Relaxed structures from a DFT study of interstitial C in BN (P63/mmc)

They can include metastable forms and reference structures, such as a clean host or a free molecule. Learned potentials proposed many of the starting structures, and made any amorphous part.

A periodic cell (B48CN48, net moment 2 μB), relaxed in HSE06:
97
Lattice="3.7508 -6.4965 6.5286 -7.5016 0 6.5286 -5.001 -8.662 0" pbc="T T T"
B -5.077 -7.184 1.567
B -3.761 -9.459 1.735
N -3.721 -7.968 1.671
N -6.293 -7.943 1.714
B -2.45 -7.188 1.743
N -5.029 -5.752 1.715
N -2.515 -5.767 1.731
B -3.775 -5.041 1.713
B -1.261 -5.047 1.688
N -3.771 -3.605 1.693
N -1.27 -3.609 1.68
B -2.521 -2.886 1.69
B -0.02 -2.898 1.683
N -0.023 -1.451 1.724
N -2.523 -1.444 1.693
B -1.281 -0.722 1.71
B -3.754 -12.265 4.826
N -2.508 -11.537 4.803
N 1.239 -5.045 4.802
N -5.005 -11.543 4.889
B -7.507 -10.098 4.933
B -5.006 -10.101 4.905
B -2.502 -10.1 4.867
N -8.753 -9.379 4.942
N -6.252 -9.378 4.925
N -3.753 -9.377 4.893
N -1.249 -9.38 4.891
B -8.76 -7.929 4.913
B -6.253 -7.933 4.92
B -3.752 -7.935 4.921
B -1.247 -7.938 4.903
N -7.499 -7.213 4.907
N -4.999 -7.214 4.924
N -2.5 -7.214 4.905
N 0 -7.215 4.891
B -7.501 -5.771 4.898
B -5.002 -5.77 4.919
B -2.5 -5.769 4.917
B -0.002 -5.77 4.869
N -3.75 -5.05 4.919
N -6.25 -5.049 4.908
N -1.252 -5.047 4.904
B -6.251 -3.605 4.894
B -3.753 -3.605 4.918
B -1.254 -3.603 4.909
N -5 -2.886 4.902
N -2.503 -2.882 4.926
B -5.012 -1.437 4.908
C -11.605 -7.744 6.817
N -5.019 -5.776 8.142
N -2.521 -5.777 8.142
B -3.788 -13.712 8.221
N -6.273 -12.272 8.164
N -3.776 -12.268 8.195
B -7.519 -11.553 8.163
B -5.026 -11.547 8.176
B -2.532 -11.535 8.221
N -10.011 -10.124 8.235
N -7.521 -10.106 8.176
N -5.022 -10.104 8.167
N -2.526 -10.098 8.2
B -8.76 -9.39 8.22
B -6.268 -9.384 8.169
B -3.774 -9.377 8.176
B -1.275 -9.379 8.204
N -8.75 -7.94 8.246
N -6.264 -7.941 8.166
N -3.77 -7.937 8.156
N -1.269 -7.94 8.183
B -7.499 -7.214 8.198
B -5.015 -7.217 8.152
B -2.519 -7.216 8.166
B -0.025 -7.214 8.203
N -7.518 -5.773 8.185
N -0.028 -5.773 8.2
B -6.265 -5.056 8.164
B -3.766 -5.058 8.157
B -1.278 -5.054 8.173
N -6.271 -3.613 8.178
N -3.766 -3.614 8.152
B -5.013 -2.909 8.188
N -8.778 -13.696 11.177
B -8.762 -12.275 11.284
B -5.001 -5.758 11.281
N -6.239 -13.702 11.432
B -6.248 -12.274 11.402
N -7.505 -11.548 11.383
N -4.998 -11.544 11.409
B -7.499 -10.109 11.414
B -5 -10.103 11.41
N -6.251 -9.379 11.426
N -3.751 -9.384 11.404
B -6.244 -7.933 11.411
B -3.744 -7.937 11.394
N -5 -7.21 11.377
N -2.502 -7.23 11.423
B -7.543 -14.411 11.67

A periodic cell (B48CN48, charge +2), relaxed in DD-RSH-CAM:
97
Lattice="3.7508 -6.4965 6.5286 -7.5016 0 6.5286 -5.001 -8.662 0" pbc="T T T"
N -0.004 -1.527 1.368
B -1.248 -0.828 1.351
N -6.197 -8.04 1.537
N -1.274 -3.643 1.547
B -0.009 -2.958 1.487
B -2.502 -2.889 1.49
N -3.796 -8.065 1.56
N -3.754 -3.56 1.592
B -2.535 -7.23 1.684
B -1.283 -5.078 1.652
N -2.57 -5.786 1.787
B -3.751 -4.94 1.911
C -4.997 -7.65 1.951
N -5.007 -5.425 2.445
B -5.004 -6.676 3.07
N -5 -7.132 4.524
B -5 -10.115 4.809
B -2.491 -10.119 4.842
N -6.248 -9.374 4.8
N -3.753 -9.377 4.791
B -6.303 -7.959 4.771
B -3.696 -7.961 4.768
B -3.749 -12.281 4.851
N -2.503 -11.556 4.853
N -5 -11.548 4.852
B -7.508 -10.111 4.873
N -8.752 -9.391 4.874
N -1.249 -9.395 4.854
B -8.769 -7.954 4.877
B -1.235 -7.957 4.866
N -7.504 -7.223 4.867
N -2.498 -7.22 4.862
N 0 -7.229 4.864
B 0.004 -5.785 4.872
N -1.248 -5.056 4.914
N 1.249 -5.061 4.857
B -1.247 -3.611 4.902
N -2.496 -2.885 4.928
B -5.006 -1.451 4.898
B -7.514 -5.773 4.959
B -2.488 -5.769 4.957
B -5 -5.687 5.037
B -6.258 -3.596 4.999
B -3.745 -3.593 5.007
N -5.001 -2.892 4.971
N -6.259 -5.048 5.067
N -3.741 -5.045 5.07
B -11.248 -9.514 7.914
N 1.247 -7.951 7.932
N -9.995 -10.149 7.998
B 0.015 -7.193 8.031
B -7.488 -11.542 8.137
N -7.503 -10.098 8.123
B -8.76 -9.398 8.086
B -6.253 -9.375 8.14
B -3.761 -9.332 8.118
B -1.249 -9.321 8.119
N -8.798 -7.948 8.138
N -6.267 -7.932 8.128
N -3.756 -7.9 8.09
N -1.241 -7.891 8.066
B -5.013 -7.202 8.135
B -2.497 -7.181 8.102
N -5.005 -5.769 8.138
N -2.481 -5.748 8.127
N 0.051 -5.746 8.107
B -6.264 -5.07 8.139
B -3.742 -5.047 8.142
B -1.224 -5.029 8.139
N -6.253 -3.638 8.085
N -3.735 -3.612 8.129
B -4.991 -2.926 8.072
B -3.712 -13.693 8.192
N -6.222 -12.252 8.161
B -4.976 -11.528 8.201
N -4.992 -10.086 8.154
N -2.507 -10.026 8.155
B -7.527 -7.225 8.154
N -7.531 -5.789 8.161
N -3.689 -12.25 8.316
B -2.509 -11.411 8.45
B -7.507 -14.449 11.389
N -8.754 -13.728 11.384
N -6.255 -13.727 11.413
B -8.755 -12.286 11.385
B -6.258 -12.284 11.417
N -7.505 -11.565 11.4
B -7.499 -10.124 11.394
B -5.006 -10.117 11.433
N -6.253 -9.398 11.4
N -3.755 -9.394 11.446
B -6.251 -7.955 11.385
B -3.754 -7.952 11.398
N -5.002 -7.231 11.384
N -2.503 -7.23 11.404
B -5.003 -5.787 11.374
N -5.003 -11.563 11.452

A periodic cell (B48CN48, charge +1, net moment 1 μB), relaxed in DD-RSH-CAM:
97
Lattice="3.7508 -6.4965 6.5286 -7.5016 0 6.5286 -5.001 -8.662 0" pbc="T T T"
B -1.247 -5.048 1.647
B -3.75 -9.384 1.676
N -6.255 -7.956 1.719
N -3.741 -7.948 1.691
B -4.994 -7.243 1.727
B -2.488 -7.217 1.665
N -2.494 -5.775 1.671
B -3.747 -5.063 1.72
N -3.762 -3.616 1.692
N -1.254 -3.605 1.665
B -2.51 -2.894 1.663
B -0.006 -2.879 1.674
N -2.52 -1.452 1.658
N -0.006 -1.439 1.691
B -1.264 -0.729 1.683
N -4.984 -5.812 1.791
N -2.515 -7.199 4.738
B -1.263 -7.927 4.845
B -3.775 -7.842 4.782
N -5.034 -7.202 4.759
B -5.033 -5.752 4.811
B -2.518 -5.749 4.794
N -3.774 -5.047 4.826
B -7.541 -10.109 4.931
N -8.78 -9.388 4.93
N -6.281 -9.378 4.942
N -1.269 -9.375 4.93
B -8.783 -7.946 4.935
B -6.286 -7.931 4.87
N -7.528 -7.223 4.908
N -0.022 -7.212 4.874
B -7.531 -5.777 4.912
B -0.022 -5.766 4.891
N -6.281 -5.053 4.883
N -1.269 -5.038 4.866
N 1.226 -5.04 4.947
B -6.28 -3.608 4.912
B -3.781 -3.605 4.89
B -1.279 -3.6 4.928
N -5.028 -2.888 4.917
N -2.526 -2.885 4.923
B -5.032 -1.447 4.931
B -3.774 -12.266 5
N -5.021 -11.526 5.005
N -2.526 -11.529 5.022
B -5.074 -10.106 5.043
B -2.473 -10.108 5.042
N -3.773 -9.286 5.263
C -3.755 -8.952 6.715
N -3.755 -7.695 7.326
B -2.491 -7.156 7.839
B -5.02 -7.14 7.822
B -3.752 -9.799 7.928
N -1.295 -7.958 8.021
N -6.212 -7.942 8.015
B -7.478 -7.214 8.113
B -0.027 -7.237 8.147
N -7.495 -5.768 8.142
N -2.51 -5.757 8.12
N -5.007 -5.734 8.082
B -3.754 -5.021 8.132
N -9.998 -10.094 8.223
B -8.744 -9.374 8.207
B -6.233 -9.394 8.213
B -1.271 -9.41 8.198
N -8.733 -7.932 8.177
N -0.018 -5.796 8.223
B -6.258 -5.028 8.16
N -6.256 -3.591 8.209
N -3.755 -3.588 8.224
B -5.005 -2.872 8.214
B -3.761 -13.746 8.291
B -7.504 -11.542 8.287
N -7.494 -10.095 8.253
B -1.262 -5.064 8.255
N -6.273 -12.298 8.362
N -3.758 -12.315 8.405
B -5.029 -11.61 8.445
B -2.478 -11.622 8.421
N -5.032 -10.179 8.414
N -2.471 -10.193 8.403
B -6.272 -7.942 11.444
B -7.528 -14.443 11.48
N -8.779 -13.714 11.488
N -6.279 -13.721 11.482
B -8.77 -12.275 11.507
B -6.274 -12.279 11.486
N -7.527 -11.551 11.494
N -5.027 -11.555 11.471
B -7.512 -10.111 11.469
B -5.023 -10.11 11.462
N -6.275 -9.385 11.458
N -3.776 -9.387 11.47
B -3.779 -7.946 11.47
N -5.027 -7.217 11.46
N -2.53 -7.223 11.47
B -5.026 -5.775 11.474

A periodic cell (B48CN48), relaxed in DD-RSH-CAM:
97
Lattice="3.7508 -6.4965 6.5286 -7.5016 0 6.5286 -5.001 -8.662 0" pbc="T T T"
C -4.228 -7.678 0.267
B -5.119 -7.174 1.399
N -3.703 -7.97 1.561
B -3.744 -9.468 1.685
N -6.313 -7.951 1.716
B -2.426 -7.197 1.687
N -2.514 -5.778 1.673
N -5.034 -5.74 1.681
B -3.786 -5.046 1.686
B -1.259 -5.047 1.669
N -3.77 -3.608 1.701
N -1.268 -3.609 1.675
B -2.524 -2.887 1.696
B -0.019 -2.896 1.667
N -2.524 -1.448 1.711
N -0.014 -1.443 1.675
B -1.289 -0.713 1.702
B -3.753 -12.265 4.805
N -2.505 -11.54 4.774
B -2.5 -10.104 4.85
N 1.245 -5.045 4.776
N -5.005 -11.545 4.869
B -7.506 -10.099 4.945
B -5.003 -10.103 4.894
N -6.25 -9.381 4.924
N -3.75 -9.379 4.876
N -1.248 -9.382 4.872
B -6.252 -7.936 4.917
B -3.75 -7.936 4.905
B -1.247 -7.94 4.888
N -7.499 -7.214 4.923
N -4.998 -7.217 4.917
N -2.498 -7.214 4.889
N 0 -7.215 4.874
B -7.498 -5.772 4.909
B -4.999 -5.774 4.913
B -2.499 -5.769 4.905
B 0.004 -5.77 4.853
N -6.247 -5.05 4.914
N -3.749 -5.051 4.913
N -1.248 -5.051 4.887
B -6.25 -3.606 4.912
B -3.75 -3.606 4.924
B -1.252 -3.606 4.898
N -4.998 -2.887 4.929
N -2.5 -2.883 4.928
N -8.753 -9.38 4.983
B -8.759 -7.929 4.958
B -5.012 -1.438 4.966
B -3.794 -13.717 8.231
N -6.272 -12.272 8.182
N -3.78 -12.269 8.198
B -7.516 -11.557 8.179
B -5.023 -11.548 8.188
B -2.532 -11.532 8.212
N -10 -10.127 8.229
N -7.513 -10.11 8.187
N -5.021 -10.102 8.182
N -2.525 -10.094 8.215
B -8.748 -9.395 8.213
B -6.263 -9.383 8.183
B -3.772 -9.377 8.194
B -1.273 -9.379 8.219
N -8.735 -7.945 8.236
N -6.256 -7.939 8.182
N -3.769 -7.937 8.178
N -1.271 -7.94 8.209
B -7.488 -7.215 8.202
B -5.01 -7.213 8.172
B -2.519 -7.217 8.189
B -0.025 -7.217 8.228
N -7.516 -5.774 8.185
N -5.021 -5.773 8.161
N -2.523 -5.779 8.164
N -0.037 -5.776 8.229
B -6.265 -5.053 8.172
B -3.766 -5.061 8.177
B -1.281 -5.055 8.198
N -6.268 -3.609 8.181
N -3.763 -3.617 8.17
B -5.006 -2.912 8.195
N -8.771 -13.699 11.139
B -8.761 -12.279 11.255
B -4.996 -5.757 11.258
B -6.245 -12.272 11.426
N -7.505 -11.55 11.383
N -4.995 -11.543 11.42
B -7.499 -10.11 11.408
B -5 -10.103 11.416
N -6.251 -9.378 11.425
N -3.751 -9.385 11.423
B -6.245 -7.932 11.409
B -3.745 -7.939 11.432
N -4.999 -7.208 11.386
N -6.239 -13.697 11.505
N -2.507 -7.23 11.516
B -7.556 -14.397 11.739

A periodic cell (B48CN48, charge -1, net moment 1 μB), relaxed in DD-RSH-CAM:
97
Lattice="3.7508 -6.4965 6.5286 -7.5016 0 6.5286 -5.001 -8.662 0" pbc="T T T"
C -4.264 -7.651 0.222
B -5.071 -7.189 1.407
B -3.75 -9.43 1.697
N -3.704 -7.977 1.672
B -2.469 -7.212 1.702
N -2.515 -5.775 1.704
B -1.269 -5.051 1.67
B -3.788 -5.05 1.723
N -3.77 -3.604 1.718
N -1.27 -3.609 1.676
B -2.523 -2.884 1.704
B -0.02 -2.889 1.667
N -2.523 -1.446 1.719
N -0.016 -1.447 1.699
B -1.279 -0.708 1.722
N -6.308 -7.948 1.75
N -5.032 -5.737 1.75
B -3.755 -12.266 4.822
N -2.51 -11.537 4.794
N 1.239 -5.046 4.794
N -5.005 -11.542 4.884
B -7.51 -10.097 4.932
B -5.004 -10.099 4.901
B -2.502 -10.103 4.861
N -8.752 -9.379 4.945
N -6.252 -9.38 4.925
N -3.751 -9.377 4.893
N -1.249 -9.38 4.882
B -8.76 -7.925 4.919
B -6.25 -7.934 4.91
B -3.752 -7.934 4.913
B -1.244 -7.938 4.896
N -7.493 -7.212 4.907
N -4.998 -7.214 4.927
N -2.497 -7.217 4.905
N 0.003 -7.213 4.883
B -7.5 -5.771 4.898
B -4.999 -5.772 4.913
B -2.5 -5.773 4.914
B -0.001 -5.768 4.864
N -6.247 -5.052 4.911
N -3.747 -5.051 4.921
N -1.253 -5.048 4.901
B -6.25 -3.608 4.896
B -3.752 -3.606 4.917
B -1.252 -3.603 4.906
N -4.998 -2.892 4.904
N -2.501 -2.884 4.926
B -5.014 -1.438 4.917
N -5.022 -5.775 8.143
N -6.27 -12.273 8.176
N -3.774 -12.269 8.222
B -7.515 -11.556 8.165
B -5.016 -11.554 8.193
N -10.003 -10.127 8.21
N -7.512 -10.11 8.168
N -5.019 -10.106 8.177
N -2.524 -10.092 8.232
B -8.756 -9.392 8.195
B -6.262 -9.385 8.167
B -3.77 -9.379 8.194
B -1.27 -9.379 8.231
N -8.743 -7.945 8.218
N -6.259 -7.941 8.16
N -3.769 -7.938 8.167
N -1.273 -7.938 8.206
B -7.501 -7.218 8.18
B -5.012 -7.216 8.155
B -2.519 -7.215 8.184
B -0.023 -7.218 8.232
N -7.518 -5.776 8.171
N -2.52 -5.777 8.154
N -0.032 -5.779 8.234
B -6.269 -5.053 8.156
B -3.766 -5.061 8.166
B -1.274 -5.056 8.197
N -6.268 -3.611 8.166
N -3.763 -3.618 8.15
B -5.008 -2.905 8.174
B -3.779 -13.722 8.257
B -2.518 -11.538 8.254
N -8.778 -13.695 11.16
B -8.762 -12.278 11.278
B -4.995 -5.756 11.275
B -6.245 -12.283 11.408
N -7.502 -11.549 11.376
N -4.996 -11.543 11.408
B -7.499 -10.112 11.407
B -4.996 -10.105 11.408
N -6.249 -9.382 11.42
N -3.749 -9.386 11.404
B -6.24 -7.935 11.405
B -3.735 -7.934 11.402
N -4.999 -7.211 11.37
N -2.497 -7.238 11.445
N -6.231 -13.703 11.453
B -7.547 -14.408 11.763

A periodic cell (B48CN48, charge -2), relaxed in DD-RSH-CAM:
97
Lattice="3.7508 -6.4965 6.5286 -7.5016 0 6.5286 -5.001 -8.662 0" pbc="T T T"
B -3.739 -9.372 1.639
N -6.236 -7.93 1.647
N -3.738 -7.929 1.645
B -4.991 -7.204 1.647
B -2.489 -7.206 1.644
N -2.49 -5.762 1.646
B -3.742 -5.039 1.647
B -1.241 -5.035 1.647
N -3.745 -3.594 1.633
N -1.245 -3.594 1.616
B -2.494 -2.872 1.633
B 0.009 -2.876 1.645
N -2.493 -1.428 1.626
N 0.01 -1.43 1.626
B -1.24 -0.706 1.637
N -4.984 -5.762 1.652
C -4.996 -11.507 4.468
B -4.996 -10.032 4.716
N 0.009 -7.275 4.846
B -7.49 -10.125 4.942
B -2.501 -10.144 4.939
N -8.75 -9.394 4.921
N -3.728 -9.362 4.866
N -1.244 -9.417 4.902
N -6.262 -9.348 4.862
B -8.749 -7.953 4.905
B -1.243 -7.978 4.877
B -6.253 -7.927 4.893
B -3.733 -7.94 4.894
N -7.506 -7.215 4.907
N -4.992 -7.215 4.893
N -2.485 -7.241 4.893
B -7.497 -5.78 4.892
B -4.984 -5.776 4.91
B -2.474 -5.795 4.9
B 0.01 -5.825 4.854
N -6.243 -5.061 4.903
N -3.738 -5.064 4.938
N -1.243 -5.126 4.867
N 1.264 -5.134 4.865
B -6.238 -3.622 4.901
N -4.991 -2.899 4.929
B -4.994 -1.458 4.919
B -3.818 -12.304 5.04
B -3.721 -3.612 4.982
B -1.173 -3.636 5.034
N -2.489 -11.572 5.054
N -2.498 -2.892 5.056
N -4.99 -11.918 6.004
B -4.992 -11.561 7.557
N -4.992 -10.074 7.924
B -6.224 -9.376 8.046
B -3.76 -9.375 8.046
B -3.736 -13.681 8.12
N -6.261 -12.263 8.067
N -3.724 -12.263 8.069
B -7.481 -11.548 8.111
B -2.503 -11.548 8.108
N -7.49 -10.091 8.09
N -2.494 -10.092 8.091
B -8.733 -9.376 8.14
B -1.252 -9.37 8.137
N -6.243 -7.921 8.133
N -3.745 -7.922 8.139
B -4.993 -7.202 8.148
B 0.007 -7.192 8.146
N 0.01 -5.756 8.127
B -1.247 -5.019 8.123
N -6.243 -3.595 8.149
N -9.992 -10.093 8.162
N -8.741 -7.928 8.157
N -1.243 -7.924 8.151
B -7.489 -7.204 8.159
B -2.497 -7.201 8.162
N -7.495 -5.76 8.167
N -4.997 -5.759 8.172
N -2.498 -5.762 8.185
B -6.245 -5.036 8.175
B -3.744 -5.038 8.182
N -3.748 -3.598 8.184
B -4.991 -2.878 8.172
B -7.507 -14.451 11.438
N -6.25 -13.733 11.436
B -6.249 -12.29 11.426
N -4.997 -11.567 11.426
B -7.499 -10.136 11.429
B -4.995 -10.131 11.407
N -6.243 -9.42 11.404
N -3.742 -9.409 11.41
B -6.244 -7.979 11.387
B -3.742 -7.968 11.41
N -4.99 -7.265 11.395
N -2.496 -7.236 11.429
B -5.01 -5.813 11.415
N -8.751 -13.741 11.46
B -8.765 -12.287 11.504
N -7.495 -11.575 11.452

A periodic cell (B48CN48, charge +4), relaxed in DD-RSH-CAM:
97
Lattice="3.7508 -6.4965 6.5286 -7.5016 0 6.5286 -5.001 -8.662 0" pbc="T T T"
B -1.249 -5.039 1.611
N -3.767 -3.611 1.647
N -1.265 -3.608 1.615
B -2.516 -2.884 1.631
B -0.015 -2.906 1.613
B -3.767 -9.478 1.708
B -2.434 -7.167 1.701
N -2.513 -5.77 1.671
B -3.77 -5.037 1.696
N -2.512 -1.44 1.652
N -0.016 -1.447 1.673
B -1.278 -0.724 1.697
N -6.262 -7.938 1.782
N -5.015 -5.776 1.779
B -5.086 -7.177 1.879
N -3.714 -7.967 2.152
B -3.281 -8.205 3.5
N -3.771 -9.204 4.643
N -2.654 -7.272 4.632
B -2.544 -5.681 4.744
B -3.778 -12.248 4.819
N -5.021 -11.502 4.767
B -5.091 -10.094 4.754
B -0.022 -5.743 4.815
N -1.289 -5.038 4.76
N 1.217 -5.02 4.84
B -1.285 -3.576 4.8
N -2.522 -2.86 4.845
N -2.53 -11.505 4.873
B -7.552 -10.088 4.892
B -2.441 -10.114 4.893
N -8.775 -9.36 4.932
N -6.278 -9.359 4.9
N -1.25 -9.37 4.926
B -1.202 -7.967 4.888
N -0.042 -7.194 4.865
N -3.773 -5.02 4.889
B -6.27 -3.572 4.945
B -3.779 -3.552 4.886
N -5.021 -2.858 4.92
B -5.031 -1.412 4.918
B -8.78 -7.922 4.955
B -6.33 -7.95 5.048
N -7.511 -7.198 5.02
B -7.524 -5.747 5.008
B -5.019 -5.68 5.042
N -6.261 -5.034 5.009
C -3.877 -7.853 5.114
N -4.991 -7.209 5.158
N -3.763 -7.941 8.038
N -6.268 -12.27 8.145
B -7.513 -11.555 8.146
N -5.017 -10.104 8.123
N -2.516 -10.105 8.139
B -6.261 -9.385 8.137
B -3.768 -9.387 8.12
N -6.261 -7.939 8.114
N -1.264 -7.939 8.118
B -7.489 -7.207 8.146
B -5.012 -7.216 8.111
B -2.51 -7.214 8.107
N -7.513 -5.773 8.135
N -5.013 -5.777 8.101
N -2.513 -5.776 8.104
B -6.259 -5.055 8.128
B -3.759 -5.056 8.122
B -1.265 -5.05 8.144
N -6.265 -3.612 8.14
N -3.763 -3.614 8.136
B -3.783 -13.705 8.219
N -3.768 -12.269 8.199
B -5.023 -11.548 8.161
B -2.533 -11.54 8.213
N -10.014 -10.114 8.214
N -7.519 -10.103 8.151
B -8.747 -9.395 8.176
B -1.267 -9.379 8.156
N -8.758 -7.937 8.207
B -0.017 -7.214 8.163
N -0.014 -5.773 8.167
B -5.008 -2.917 8.151
B -7.522 -14.412 11.448
N -8.777 -13.686 11.446
B -8.757 -12.255 11.442
B -6.256 -7.924 11.434
B -3.771 -7.916 11.444
N -5.026 -7.19 11.432
B -5.024 -5.749 11.415
N -6.266 -13.695 11.486
B -6.258 -12.257 11.48
N -7.513 -11.533 11.477
N -5.01 -11.531 11.498
B -7.471 -10.109 11.475
B -5.004 -10.086 11.47
N -6.259 -9.362 11.464
N -3.763 -9.36 11.459
N -2.525 -7.19 11.458

A periodic cell (B48CN48, charge +3, net moment 1 μB), relaxed in DD-RSH-CAM:
97
Lattice="3.7508 -6.4965 6.5286 -7.5016 0 6.5286 -5.001 -8.662 0" pbc="T T T"
B -1.249 -5.043 1.61
N -1.263 -3.609 1.614
B -2.514 -2.885 1.634
B -0.013 -2.903 1.609
B -3.761 -9.466 1.704
B -2.441 -7.18 1.702
N -2.511 -5.775 1.666
B -3.766 -5.041 1.693
N -3.766 -3.611 1.653
N -2.513 -1.44 1.654
N -0.012 -1.445 1.666
B -1.275 -0.725 1.691
N -6.262 -7.938 1.762
N -5.015 -5.776 1.763
B -5.073 -7.184 1.853
N -3.73 -7.959 2.121
B -3.344 -8.168 3.528
N -3.746 -9.25 4.634
N -2.604 -7.27 4.627
B -5.076 -10.088 4.738
B -2.542 -5.698 4.73
B -3.775 -12.248 4.826
N -5.018 -11.503 4.769
B -0.021 -5.745 4.822
N -1.287 -5.04 4.764
N 1.224 -5.024 4.849
B -1.28 -3.578 4.797
N -2.519 -2.862 4.836
N -2.527 -11.507 4.886
B -7.539 -10.086 4.877
B -2.455 -10.101 4.9
N -8.769 -9.361 4.921
N -6.271 -9.351 4.869
B -1.221 -7.961 4.895
B -8.778 -7.921 4.949
N -0.039 -7.196 4.877
N -3.777 -5.03 4.861
B -6.27 -3.574 4.941
B -3.775 -3.565 4.872
N -5.017 -2.861 4.913
B -5.024 -1.417 4.915
N -1.25 -9.37 4.967
B -6.313 -7.927 5.005
C -3.873 -7.856 4.99
N -7.52 -7.195 4.995
B -7.526 -5.746 4.993
B -5.032 -5.706 5
N -6.269 -5.028 4.987
N -5.027 -7.189 5.111
N -6.268 -12.271 8.148
B -7.515 -11.555 8.138
N -7.515 -10.106 8.136
N -5.016 -10.103 8.148
B -8.749 -9.394 8.145
B -6.262 -9.383 8.145
N -6.261 -7.939 8.133
N -3.764 -7.939 8.136
B -7.494 -7.212 8.134
B -5.01 -7.215 8.147
N -7.514 -5.775 8.135
N -5.015 -5.774 8.133
N -2.516 -5.777 8.137
B -6.26 -5.054 8.133
B -3.763 -5.057 8.139
N -6.264 -3.61 8.133
N -3.764 -3.613 8.128
B -5.008 -2.91 8.129
B -3.779 -13.706 8.218
N -3.769 -12.268 8.204
B -5.023 -11.546 8.169
B -2.53 -11.543 8.219
N -10.012 -10.112 8.164
N -2.518 -10.107 8.17
B -3.768 -9.381 8.168
B -1.269 -9.381 8.177
N -8.758 -7.94 8.164
N -1.263 -7.94 8.153
B -2.513 -7.217 8.16
B -0.017 -7.212 8.176
N -0.015 -5.77 8.176
B -1.268 -5.051 8.157
B -6.263 -7.926 11.447
N -5.028 -7.193 11.443
B -5.018 -5.752 11.422
B -7.523 -14.414 11.452
N -8.774 -13.683 11.453
N -6.269 -13.697 11.485
B -6.26 -12.257 11.487
B -8.758 -12.248 11.454
N -7.511 -11.531 11.493
N -5.016 -11.527 11.499
B -7.483 -10.102 11.501
B -5.005 -10.083 11.48
N -6.261 -9.364 11.482
N -3.763 -9.357 11.464
B -3.77 -7.913 11.451
N -2.52 -7.192 11.459

A periodic cell (B48CN48, net moment 2 μB), relaxed in DD-RSH-CAM:
97
Lattice="3.7508 -6.4965 6.5286 -7.5016 0 6.5286 -5.001 -8.662 0" pbc="T T T"
B -5.083 -7.183 1.604
N -3.734 -7.96 1.687
N -6.293 -7.943 1.727
N -5.03 -5.755 1.728
N -2.514 -5.768 1.733
B -3.775 -5.044 1.714
B -1.26 -5.046 1.691
N -3.771 -3.609 1.687
N -1.27 -3.608 1.684
B -2.522 -2.886 1.684
B -0.019 -2.899 1.688
N -0.021 -1.452 1.729
N -2.52 -1.444 1.687
B -1.279 -0.723 1.712
B -3.762 -9.458 1.75
B -2.451 -7.187 1.755
B -3.757 -12.265 4.839
N -2.509 -11.54 4.814
N 1.242 -5.045 4.815
N -5.007 -11.541 4.886
B -7.512 -10.097 4.919
B -5.007 -10.099 4.904
B -2.502 -10.104 4.873
N -8.756 -9.377 4.919
N -6.255 -9.379 4.917
N -3.753 -9.377 4.891
N -1.252 -9.38 4.884
B -8.762 -7.926 4.891
B -6.255 -7.934 4.912
B -3.752 -7.935 4.918
B -1.246 -7.938 4.899
N -7.499 -7.212 4.897
N -5 -7.215 4.919
N -2.5 -7.215 4.901
N 0.001 -7.212 4.885
B -7.502 -5.77 4.893
B -5.001 -5.77 4.915
B -2.501 -5.769 4.913
B 0 -5.767 4.873
N -6.249 -5.05 4.904
N -3.75 -5.05 4.914
N -1.253 -5.048 4.899
B -6.252 -3.606 4.89
B -3.754 -3.604 4.909
B -1.255 -3.603 4.904
N -5.001 -2.887 4.892
N -2.503 -2.882 4.915
B -5.014 -1.436 4.887
C -11.571 -7.762 6.825
N -2.522 -5.775 8.149
B -3.79 -13.713 8.217
N -6.272 -12.271 8.167
N -3.774 -12.269 8.2
B -7.519 -11.554 8.172
B -5.024 -11.548 8.178
B -2.532 -11.534 8.217
N -10.012 -10.119 8.241
N -7.518 -10.107 8.183
N -5.021 -10.104 8.17
N -2.524 -10.097 8.196
B -8.757 -9.391 8.222
B -6.266 -9.382 8.175
B -3.773 -9.377 8.176
B -1.272 -9.379 8.196
N -8.755 -7.941 8.246
N -6.265 -7.939 8.174
N -3.771 -7.937 8.16
N -1.272 -7.939 8.18
B -7.502 -7.215 8.203
B -5.016 -7.216 8.163
B -2.521 -7.215 8.171
B -0.025 -7.218 8.196
N -7.518 -5.775 8.195
N -5.022 -5.775 8.156
N -0.028 -5.777 8.194
B -6.266 -5.054 8.177
B -3.768 -5.057 8.168
B -1.277 -5.054 8.178
N -6.268 -3.611 8.191
N -3.767 -3.613 8.165
B -5.012 -2.905 8.197
N -8.775 -13.697 11.187
B -8.762 -12.277 11.291
B -4.997 -5.757 11.288
N -6.241 -13.703 11.402
B -6.249 -12.276 11.387
N -7.506 -11.548 11.381
N -4.999 -11.543 11.403
B -7.501 -10.109 11.409
B -4.998 -10.103 11.404
N -6.251 -9.381 11.416
N -3.75 -9.382 11.4
B -6.245 -7.934 11.408
B -3.742 -7.934 11.382
N -5.001 -7.209 11.377
N -2.501 -7.227 11.395
B -7.54 -14.412 11.674
